Monoclinic InGa3S4Te2 from first principles

InGa3S4Te2 was derived from Ga2S2Te (I41md) by replacing 25% of the Ga by In in an ordered pattern.

Method
We optimised the atoms and lattice with plane-wave r2SCAN, keeping the symmetry. We then ran the hybrid HSE06 on the result. For comparison we relaxed it with PBEsol.

Computing times, on virtual CPUs of a shared AMD EPYC server
Method | k-points | One run
r2SCAN | 5×5×5 | 2.9 min on 1 CPU
PBEsol | 5×5×5 | 1.7 min on 1 CPU
HSE06 | 3×3×3 | 67 s on 2 CPUs
One run is the wall time to compute the 10-atom cell from scratch, at fixed geometry with those k-points, plus any analysis of its bands, orbitals and charges, which differs between methods.

Spin-orbit coupling is left out of the properties listed below, though the crystal holds Te. The formation energy's elemental references include the S8 molecule.

Structure
data_InGa3S4Te2
_symmetry_space_group_name_H-M 'Cm'
_symmetry_Int_Tables_number 8
_cell_length_a 12.512
_cell_length_b 7.163
_cell_length_c 7.397
_cell_angle_alpha 90
_cell_angle_beta 123.66
_cell_angle_gamma 90
loop_
_atom_site_label
_atom_site_fract_x
_atom_site_fract_y
_atom_site_fract_z
S1 0.7672 0 0.5063
S2 0.0281 0.2451 0.0393
S3 0.7827 0 0.0565
In1 0.0045 0 0.77
Ga1 0.2467 0.2804 0.2542
Ga2 0.0021 0 0.2212
Te1 0.4007 0 0.3973
Te2 0.1666 0 0.635

In has 3 S at 2.49 to 2.55 and 1 Te at 2.71 Å; Ga has 3 S at 2.29 to 2.36 and 1 Te at 2.57 Å.

Properties
Property | Method and value
Band gap (eV) | r2SCAN gives 2.35, HSE06 gives 2.82, PBEsol gives 1.86
Formation energy (eV/atom) | r2SCAN gives −0.700, PBEsol gives −0.545
Volume per atom (Å³) | r2SCAN gives 27.59, PBEsol gives 26.66
Mean static permittivity | r2SCAN gives 8.5, PBEsol gives 9.7
Bulk modulus (GPa) | PBEsol gives 24
Harmonic-mean electron mass (m_e) | r2SCAN gives 0.284

Stability
At 0 K, r2SCAN finds no imaginary vibration at the zone centre.